Computed properties of GaTaN2O (C2/m)

This crystal was modelled from AlTaN2O (C2/m; itself made from LaTaN2O by substitution) by replacing Al by Ga.

Method
PBEsol: plane-wave DFT (VASP), gave the structure
MACE-MPA-0: machine-learned potential, relaxed for itself

Computing times, on virtual CPUs of a shared server
Method | k-points | One run
PBEsol (VASP) | 7×7×7 | 3.7 min on 2 CPUs
MACE-MPA-0 | n/a | under 1 s on 1 CPU
One run is the wall time to compute the 10-atom cell from scratch, at fixed geometry with those k-points, plus any analysis of its bands, orbitals and charges, which differs between methods.

A machine-learned potential finds that this structure, once disturbed, distorts and gains at least 5 meV per atom.

Properties
Band gap (eV): PBEsol gives 1.17
Formation energy (eV/atom): PBEsol gives −1.142, MACE-MPA-0 gives −1.095
Volume per atom (Å³): PBEsol gives 11.99, MACE-MPA-0 gives 12.38
Harmonic-mean hole mass (m_e): PBEsol gives 0.72

In PBEsol the gap is nearly direct; the valence edge is mainly N p; the conduction edge is mainly Ta d.

Stability
At 0 K, MACE-MPA-0 finds it unstable against strain.

Structure
The crystal is monoclinic (C2/m). Its primitive cell in POSCAR format:
GaTaN2O
1.0
0.2221 -5.4844 -0.0289
-5.4889 0.0144 -0.0289
3.0433 3.1608 -3.9495
N O Ga Ta
4 2 2 2
Direct
0.1735 0.8265 0.5
0.3999 0.3999 0.1293
0.8265 0.1735 0.5
0.6001 0.6001 0.8707
0.8131 0.1869 0
0.1869 0.8131 0
0.2531 0.2531 0.647
0.7469 0.7469 0.353
0 0.5 0
0.5 0 0

Ta has 4 N at 2.10 to 2.13 and 2 O at 1.96 Å; Ga has 4 N at 1.88 to 2.16 Å.